Crystal record: InAlPI (P4mm)

This crystal was built from InGaPI (P4mm; itself made from InTe by substitution) by replacing Ga by Al.

We optimised the atoms and lattice with plane-wave rev-vdW-DF2 in VASP, keeping the symmetry.

Computing times, on virtual CPUs of a shared server
Method | k-points | One run
rev-vdW-DF2 (VASP) | 10×10×5 | 95 s on 2 CPUs
SCAN (VASP) | 10×10×5 | 9.9 min on 1 CPU
One run is the wall time to compute the 4-atom cell from scratch, at fixed geometry with those k-points, plus any analysis of its bands, orbitals and charges, which differs between methods.

A machine-learned potential finds that this structure, once disturbed, distorts and gains at least 318 meV per atom. The density of states is a broadened average over interpolated bands, and can be 20% or more from the value at the Fermi level itself. The formation energy's elemental references include the I2 molecule and orthorhombic P. The Fermi velocity is from interpolated bands, which at times puts it 10 to 20% too low.

{"space_group": "P4mm (No. 99)", "abc_angstrom": [3.602, 3.602, 8.361], "angles": [90, 90, 90], "sites": [["P", "1b", 0.5, 0.5, 0.1506], ["Al", "1a", 0, 0, 0.1425], ["In", "1a", 0, 0, 0.4883], ["I", "1b", 0.5, 0.5, 0.7186]]}

Property | rev-vdW-DF2
Formation energy (eV/atom) | −0.125
Volume per atom (Å³) | 27.13
Density of states at E_F (states/eV per atom) | 0.36
Mean Fermi velocity (10⁵ m/s) | 5.8

It has no band gap in rev-vdW-DF2, and the states at the Fermi level are mainly P p and I p.